Tetragonal Pd4Pt4SiGe3 from first principles

This crystal was derived from PdPtGe (P4/nmm) by replacing 25% of the Ge by Si in an ordered pattern.

Method
The geometry is from PBEsol (420 eV cutoff) under symmetry constraints. Values from the hybrid HSE06, the machine-learned potential MACE-MPA-0 and r2SCAN follow a separate relaxation.

Computing times, on virtual CPUs of a shared AMD EPYC server
Method | k-points | One run
PBEsol | 7×7×7 | 2 min on 1 CPU
r2SCAN | 7×7×7 | 99 s on 1 CPU
HSE06 | 7×7×7 | 1.8 min on 16 CPUs
MACE-MPA-0 | n/a | under 1 s on 1 CPU
PBEsol+DMFT (w2dynamics) | 6×6×6 | not given
One run is the wall time to compute the 12-atom cell from scratch, at fixed geometry with those k-points, plus any analysis of its bands, orbitals and charges, which differs between methods. DMFT's k-points and times are for primitive cells, which can have fewer atoms, and one run covers its bands and all the iterations of its loop.

HSE06 tends to make a metal's bands too wide and its moments too large, so a GGA is often nearer to measurement. The density of states is a broadened average over interpolated bands, and can be 20% or more from the value at the Fermi level itself.

Properties
Formation energy (eV/atom): PBEsol gives −0.527, HSE06 gives −0.685, MACE-MPA-0 gives −0.494, r2SCAN gives −0.513
Volume per atom (Å³): PBEsol gives 15.38, HSE06 gives 15.57, MACE-MPA-0 gives 15.97, r2SCAN gives 15.69
Bulk modulus (GPa): PBEsol gives 189
Density of states within 0.4 eV of E_F (states/eV per atom): PBEsol gives 0.19, HSE06 gives 0.15, r2SCAN gives 0.19
Shear modulus (GPa): PBEsol gives 28

It has no band gap in PBEsol. It has none in HSE06 either. Dynamical mean-field theory (PBEsol+DMFT in w2dynamics; U = 5.1 eV and J = 0.7 eV on Pd d) describes the paramagnet at 600 K. Such results depend on U and J. The paramagnet is a Fermi liquid. It has a mass enhancement of 1.0 and no large unscreened d moment.

Stability
At 0 K, PBEsol finds no imaginary vibration at the zone centre, though r2SCAN finds a vibration that is very soft or unstable.

Structure
data_Pd4Pt4SiGe3
_symmetry_space_group_name_H-M 'I4mm'
_symmetry_Int_Tables_number 107
_cell_length_a 5.395
_cell_length_b 5.395
_cell_length_c 12.681
_cell_angle_alpha 90
_cell_angle_beta 90
_cell_angle_gamma 90
loop_
_atom_site_label
_atom_site_fract_x
_atom_site_fract_y
_atom_site_fract_z
Si1 0 0 0.1244
Ge1 0 0 0.6166
Ge2 0 0.5 0.3807
Pd1 0 0 0.9419
Pd2 0 0 0.4299
Pd3 0 0.5 0.0682
Pt1 0.2493 0.2493 0.2474